Relaxed structures: Sc3RuGa3Ge2

One point defect at a time was put into Sc3RuGa3Ge2: Ga-on-Ge antisite; Sc interstitial. The perfect cell has 54 atoms. Its lattice was held, and the atoms relaxed.

Sc3RuGa3Ge2 (P31m), relaxed in r2SCAN:
{"group": "P31m", "cell": {"a": 6.658, "c": 4.068}, "sites": [["Ga", "3c", 0, 0.2373, 0.4999], ["Ge", "2b", "1/3", "2/3", 0.5001], ["Ru", "1a", 0, 0, 0.9999], ["Sc", "3c", 0, 0.5842, 0]]}

Sc3RuGa3Ge2 (P31m), relaxed in PBEsol:
{"group": "P31m", "cell": {"a": 6.611, "c": 4.04}, "sites": [["Ga", "3c", 0, 0.2382, 0.4999], ["Ge", "2b", "1/3", "2/3", 0.5001], ["Ru", "1a", 0, 0, 0.9999], ["Sc", "3c", 0, 0.5827, 0.0001]]}

Sc3RuGa3Ge2 (P31m), relaxed in r2SCAN+D3(BJ)-ATM:
{"group": "P31m", "cell": {"a": 6.628, "c": 4.058}, "sites": [["Ga", "3c", 0, 0.7624, 0.5001], ["Ge", "2b", "1/3", "2/3", 0.4999], ["Ru", "1a", 0, 0, 0.0001], ["Sc", "3c", 0, 0.4169, 0]]}

A neutral Ga-on-Ge antisite in Sc3RuGa3Ge2 (P31m), 54-atom cell, relaxed in r2SCAN:
{"group": "R3", "cell": {"a": 11.531, "c": 24.408}, "sites": [["Ga", "3a", 0, 0, 0.7499], ["Ga", "9b", 0.0772, 0.8279, 0.75], ["Ga", "9b", 0.0773, 0.8232, 0.0833], ["Ga", "9b", 0.0785, 0.5868, 0.0833], ["Ga", "9b", 0.0789, 0.8247, 0.9166], ["Ga", "9b", 0.0791, 0.8248, 0.5834], ["Ga", "9b", 0.0791, 0.5875, 0.9167], ["Ge", "3a", 0, 0, 0.0834], ["Ge", "3a", 0, 0, 0.25], ["Ge", "3a", 0, 0, 0.4166], ["Ge", "3a", 0, 0, 0.5832], ["Ge", "3a", 0, 0, 0.9167], ["Ge", "9b", 0.0001, 0.3334, 0.9167], ["Ge", "9b", 0.001, 0.3339, 0.75], ["Ru", "9b", 0.0005, 0.6669, 0], ["Ru", "9b", 0.0005, 0.6669, 0.1668], ["Sc", "9b", 0.194, 0.055, 0.6664], ["Sc", "9b", 0.194, 0.055, 0.8335], ["Sc", "9b", 0.1945, 0.0559, 0.0001], ["Sc", "9b", 0.1945, 0.4718, 0.1665], ["Sc", "9b", 0.1945, 0.056, 0.1666], ["Sc", "9b", 0.1946, 0.4718, 0.0001]]}

A neutral Ga-on-Ge antisite in Sc3RuGa3Ge2 (P31m), 54-atom cell, relaxed in PBEsol:
{"group": "R3", "cell": {"a": 11.451, "c": 24.238}, "sites": [["Ga", "3a", 0, 0, 0.7499], ["Ga", "9b", 0.0775, 0.8281, 0.75], ["Ga", "9b", 0.0778, 0.824, 0.0834], ["Ga", "9b", 0.0789, 0.5865, 0.0833], ["Ga", "9b", 0.0792, 0.8252, 0.9166], ["Ga", "9b", 0.0794, 0.8254, 0.5834], ["Ga", "9b", 0.0794, 0.8254, 0.2501], ["Ge", "3a", 0, 0, 0.0834], ["Ge", "3a", 0, 0, 0.2501], ["Ge", "3a", 0, 0, 0.4166], ["Ge", "3a", 0, 0, 0.5833], ["Ge", "3a", 0, 0, 0.9166], ["Ge", "9b", 0.0002, 0.3334, 0.9166], ["Ge", "9b", 0.0011, 0.3339, 0.75], ["Ru", "9b", 0.0004, 0.6668, 0], ["Ru", "9b", 0.0004, 0.6668, 0.1668], ["Sc", "9b", 0.1936, 0.4728, 0.5002], ["Sc", "9b", 0.1936, 0.4728, 0.333], ["Sc", "9b", 0.1939, 0.0549, 0], ["Sc", "9b", 0.1939, 0.0549, 0.1666], ["Sc", "9b", 0.1941, 0.4723, 0.1666], ["Sc", "9b", 0.1941, 0.4723, 0.0001]]}

A neutral Ga-on-Ge antisite in Sc3RuGa3Ge2 (P31m), 54-atom cell, relaxed in r2SCAN+D3(BJ)-ATM:
{"group": "R3", "cell": {"a": 11.479, "c": 24.348}, "sites": [["Ga", "3a", 0, 0, 0.4166], ["Ga", "9b", 0.0773, 0.828, 0.4167], ["Ga", "9b", 0.0775, 0.8235, 0.75], ["Ga", "9b", 0.0787, 0.5867, 0.75], ["Ga", "9b", 0.079, 0.8249, 0.5833], ["Ga", "9b", 0.0792, 0.825, 0.25], ["Ga", "9b", 0.0792, 0.5874, 0.5834], ["Ge", "3a", 0, 0, 0.0833], ["Ge", "3a", 0, 0, 0.2498], ["Ge", "3a", 0, 0, 0.5834], ["Ge", "3a", 0, 0, 0.7501], ["Ge", "3a", 0, 0, 0.9167], ["Ge", "9b", 0.0001, 0.3334, 0.5833], ["Ge", "9b", 0.001, 0.3339, 0.4167], ["Ru", "9b", 0.0005, 0.6669, 0.6666], ["Ru", "9b", 0.0005, 0.6669, 0.8334], ["Sc", "9b", 0.1937, 0.0543, 0.3331], ["Sc", "9b", 0.1937, 0.0543, 0.5002], ["Sc", "9b", 0.1942, 0.0552, 0.6668], ["Sc", "9b", 0.1942, 0.0553, 0.8333], ["Sc", "9b", 0.1942, 0.4722, 0.8332], ["Sc", "9b", 0.1942, 0.4722, 0.6667]]}

A neutral Sc interstitial in Sc3RuGa3Ge2 (P31m), 54-atom cell, relaxed in r2SCAN:
55
Lattice="-3.3288 -5.7657 8.1359 6.6576 0 8.1359 -3.3288 5.7657 8.1359" pbc="T T T"
Ru 0.024 0 0.054
Sc -1.394 -2.505 4.101
Ru 0.269 0 4.062
Sc -1.394 2.505 4.101
Sc 2.891 0 4.152
Ga -1.83 0 5.083
Ga 0.792 -1.338 6.162
Ga 0.792 1.338 6.162
Ga -1.675 0 7.48
Sc -1.416 -2.611 8.221
Sc 2.961 0 8.219
Sc -1.416 2.611 8.221
Ru 0.503 0 8.31
Ga -2.52 -4.38 10.198
Ge 0.026 -3.88 10.25
Ge -3.348 -1.914 10.222
Sc -1.472 0 10.18
Ge -3.348 1.914 10.222
Ge 0.026 3.88 10.25
Ga -2.52 4.38 10.198
Ge 3.333 -1.915 10.267
Ga 0.797 -1.484 10.322
Ga 5.118 0 10.275
Ga 0.797 1.484 10.322
Ge 3.333 1.915 10.267
Sc 2.464 0 12.183
Sc 1.953 -3.404 12.274
Sc -1.412 -2.499 12.297
Sc -3.878 0 12.272
Ru -0.114 0 12.286
Sc -1.412 2.499 12.297
Sc 1.953 3.404 12.274
Ge 0.052 -3.838 14.32
Ge -3.339 -1.944 14.295
Ge 3.343 -1.866 14.308
Ga 0.744 -1.395 14.318
Ga -1.633 0 14.282
Ga 0.744 1.395 14.318
Ge -3.339 1.944 14.295
Ge 3.343 1.866 14.308
Ge 0.052 3.838 14.32
Sc -1.401 -2.451 16.317
Sc -3.815 0 16.32
Ru -0.11 0 16.329
Sc -1.401 2.451 16.317
Sc 1.937 -3.403 16.37
Sc 2.481 0 16.394
Sc 1.937 3.403 16.37
Ga 0.738 -1.384 18.368
Ga -1.583 0 18.379
Ga 0.738 1.384 18.368
Ru 0.019 0 20.407
Ga 0.787 -1.373 22.426
Ga -1.548 0 22.435
Ga 0.787 1.373 22.426

A neutral Sc interstitial in Sc3RuGa3Ge2 (P31m), 54-atom cell, relaxed in PBEsol:
55
Lattice="-3.3055 -5.7253 8.0793 6.611 0 8.0793 -3.3055 5.7253 8.0793" pbc="T T T"
Ru 0.018 0 0.055
Ru 0.304 0 4.034
Sc -1.388 -2.503 4.073
Sc 2.896 0 4.127
Sc -1.388 2.503 4.073
Ga -1.81 0 4.999
Ga 0.77 -1.338 6.124
Ga 0.77 1.338 6.124
Ga -1.663 0 7.417
Sc -1.404 -2.588 8.164
Sc 2.964 0 8.172
Sc -1.404 2.588 8.164
Ru 0.515 0 8.263
Ga -2.501 -4.336 10.118
Ge -3.321 -1.889 10.143
Sc -1.455 0 10.106
Ge -3.321 1.889 10.143
Ga -2.501 4.336 10.118
Ge 0.024 -3.857 10.179
Ge 3.314 -1.899 10.204
Ga 5.087 0 10.215
Ge 3.314 1.899 10.204
Ge 0.024 3.857 10.179
Ga 0.798 -1.481 10.262
Ga 0.798 1.481 10.262
Sc 2.439 0 12.109
Sc 1.937 -3.374 12.192
Sc -1.41 -2.494 12.207
Sc -3.848 0 12.181
Ru -0.119 0 12.193
Sc -1.41 2.494 12.207
Sc 1.937 3.374 12.192
Ge 0.04 -3.818 14.224
Ge -3.316 -1.926 14.195
Ge 3.319 -1.848 14.21
Ga 0.731 -1.394 14.221
Ga -1.632 0 14.182
Ga 0.731 1.394 14.221
Ge 3.319 1.848 14.21
Ge -3.316 1.926 14.195
Ge 0.04 3.818 14.224
Sc -1.398 -2.446 16.208
Sc -3.785 0 16.207
Ru -0.118 0 16.212
Sc -1.398 2.446 16.208
Sc 1.922 -3.372 16.257
Sc 2.463 0 16.273
Sc 1.922 3.372 16.257
Ga 0.737 -1.379 18.235
Ga 0.737 1.379 18.235
Ga -1.574 0 18.254
Ru 0.021 0 20.264
Ga 0.779 -1.37 22.273
Ga -1.542 0 22.279
Ga 0.779 1.37 22.273

A neutral Sc interstitial in Sc3RuGa3Ge2 (P31m), 54-atom cell, relaxed in r2SCAN+D3(BJ)-ATM:
55
Lattice="-3.3138 -5.7396 8.1159 6.6275 0 8.1159 -3.3138 5.7396 8.1159" pbc="T T T"
Ru 0.022 0 0.053
Sc -1.391 -2.497 4.092
Ru 0.271 0 4.052
Sc 2.883 0 4.143
Sc -1.391 2.497 4.092
Ga -1.823 0 5.071
Ga 0.787 -1.335 6.148
Ga 0.787 1.335 6.148
Ga -1.66 0 7.458
Sc -1.412 -2.601 8.2
Sc 2.958 0 8.198
Sc -1.412 2.601 8.2
Ru 0.51 0 8.293
Ga -2.509 -4.358 10.172
Ge 0.024 -3.864 10.225
Ge -3.334 -1.905 10.196
Ge 3.318 -1.906 10.242
Sc -1.464 0 10.151
Ge -3.334 1.905 10.196
Ge 3.318 1.906 10.242
Ge 0.024 3.864 10.225
Ga -2.509 4.358 10.172
Ga 0.795 -1.481 10.301
Ga 5.092 0 10.252
Ga 0.795 1.481 10.301
Sc 1.942 -3.384 12.245
Sc -3.853 0 12.241
Sc 2.454 0 12.152
Sc 1.942 3.384 12.245
Sc -1.409 -2.492 12.266
Ru -0.118 0 12.256
Sc -1.409 2.492 12.266
Ge 0.05 -3.821 14.285
Ge -3.324 -1.936 14.26
Ge 3.327 -1.857 14.273
Ga 0.741 -1.39 14.282
Ga -1.628 0 14.25
Ga 0.741 1.39 14.282
Ge -3.324 1.936 14.26
Ge 3.327 1.857 14.273
Ge 0.05 3.821 14.285
Sc 1.925 -3.382 16.328
Sc -1.398 -2.445 16.277
Sc -3.794 0 16.281
Ru -0.109 0 16.29
Sc -1.398 2.445 16.277
Sc 1.925 3.382 16.328
Sc 2.475 0 16.353
Ga 0.736 -1.38 18.322
Ga -1.577 0 18.335
Ga 0.736 1.38 18.322
Ru 0.021 0 20.357
Ga 0.783 -1.369 22.371
Ga -1.543 0 22.379
Ga 0.783 1.369 22.371
